Relaxed structures: K5PtAgO2

In K5PtAgO2, a fraction x of the Pt atoms was replaced by Pd. Every composition used one cell of 18 atoms with 2 of these sites, and the atoms and the lattice relaxed.

K10PdPtAg2O4 (I4/mmm), relaxed in PBEsol (VASP):
{"group": "I4/mmm", "cell": {"a": 7.507, "c": 18.253}, "sites": [["Ag", "4d", 0, 0.5, 0.25], ["K", "4e", 0, 0, 0.25], ["K", "16m", 0.2492, 0.2492, 0.1047], ["O", "4e", 0, 0, 0.1111], ["O", "4e", 0, 0, 0.3898], ["Pd", "2a", 0, 0, 0], ["Pt", "2b", 0, 0, 0.5]]}

K5PdAgO2 (P4/mmm), relaxed in r2SCAN (VASP):
{"group": "P4/mmm", "cell": {"a": 5.317, "c": 9.231}, "sites": [["Ag", "1c", 0.5, 0.5, 0], ["K", "1a", 0, 0, 0], ["K", "4i", 0, 0.5, 0.2916], ["O", "2g", 0, 0, 0.277], ["Pd", "1b", 0, 0, 0.5]]}

K5PdAgO2 (P4/mmm), relaxed in PBEsol (VASP):
{"group": "P4/mmm", "cell": {"a": 5.302, "c": 9.141}, "sites": [["Ag", "1c", 0.5, 0.5, 0], ["K", "1a", 0, 0, 0], ["K", "4i", 0, 0.5, 0.2904], ["O", "2g", 0, 0, 0.2786], ["Pd", "1b", 0, 0, 0.5]]}
